Computed properties of HfTiW6 (Cmmm)

HfTiW6 was modelled from HfTiNb6 (Cmmm) by replacing Nb by W.

Structure relaxed by PBEsol in a DFT program. Relaxed separately: the hybrid HSE06.

Computing times, on virtual CPUs of a shared AMD EPYC server
Method | k-points | One run
PBEsol | 7×7×8 | 56 s on 1 CPU
r2SCAN | 7×7×8 | 91 s on 1 CPU
HSE06 | 6×6×7 | 1.7 min on 6 CPUs
PBEsol+DMFT (w2dynamics) | 8×6×6 | not given
One run is the wall time to compute the 8-atom cell from scratch, at fixed geometry with those k-points, plus any analysis of its bands, orbitals and charges, which differs between methods. DMFT's k-points and times are for primitive cells, which can have fewer atoms, and one run covers its bands and all the iterations of its loop.

The resistivity is only the part that phonons cause in a perfect, ordered crystal, by the Boltzmann equation with harmonic phonons and no thermal expansion. In tests, half of 74 compounds measured 1.1 to 2 times r2SCAN's value, or 1.2 to 2.1 times PBEsol's, in part from their defects. A quarter measured more, carbides often several times as much, and a few about a third less than was computed. Spin-orbit coupling is left out, and can matter with Hf or W: in tests with Ta, W, Re, Ir and Pt, leaving it out put the resistivity 4 to 36% low. The mean over directions is the inverse of the mean conductivity, and is near a polycrystal's value. HSE06 tends to make a metal's bands too wide and its moments too large, so a GGA is often nearer to measurement.

The crystal is orthorhombic (Cmmm). Its primitive cell in JSON:
{"lattice_angstrom": [[3.1617, -4.5107, 0.0], [3.1617, 4.5107, 0.0], [0.0, 0.0, 4.4973]], "species": ["Ti", "W", "W", "W", "W", "W", "W", "Hf"], "fractional": [[0.5, 0.5, 0.0], [0.0, 0.5, 0.0], [0.5, 0.0, 0.0], [0.2554, 0.2554, 0.5], [0.7446, 0.7446, 0.5], [0.7491, 0.2509, 0.5], [0.2509, 0.7491, 0.5], [0.0, 0.0, 0.0]]}

Property | Method and value
Formation energy (eV/atom) | PBEsol gives 0.014, HSE06 gives 0.097
Volume per atom (Å³) | PBEsol gives 16.03, HSE06 gives 16.24
Resistivity from phonons at 300 K (mean over directions), in μΩ cm | PBEsol gives 8.76
Bulk modulus (GPa) | PBEsol gives 258

It has no band gap in PBEsol. It has none in HSE06 either. Dynamical mean-field theory (PBEsol+DMFT in w2dynamics; U = 3.7 eV and J = 0.57 eV on Ti d) describes the paramagnet at 600 K. Such results depend on U and J. The paramagnet is a Fermi liquid. It has a mass enhancement of 1.0 and no large unscreened d moment.

At 0 K, PBEsol finds no imaginary vibration in a supercell of 96 atoms.